Relaxed structures: InAl2P2As

In InAl2P2As, every As atom was replaced by N or Sb. Each began in the structure of InAl2P2As, and the atoms and the lattice relaxed within its symmetry.

InAl2P2Sb (P3m1), held on the lattice of InAl2P2As, relaxed in PBEsol (VASP):
{"group": "P3m1", "cell": {"a": 4.015, "c": 9.819}, "sites": [["Al", "1a", 0, 0, 0.0279], ["Al", "1c", "2/3", "1/3", 0.3262], ["In", "1b", "1/3", "2/3", 0.6478], ["P", "1a", 0, 0, 0.2636], ["P", "1c", "2/3", "1/3", 0.5608], ["Sb", "1b", "1/3", "2/3", 0.9238]]}
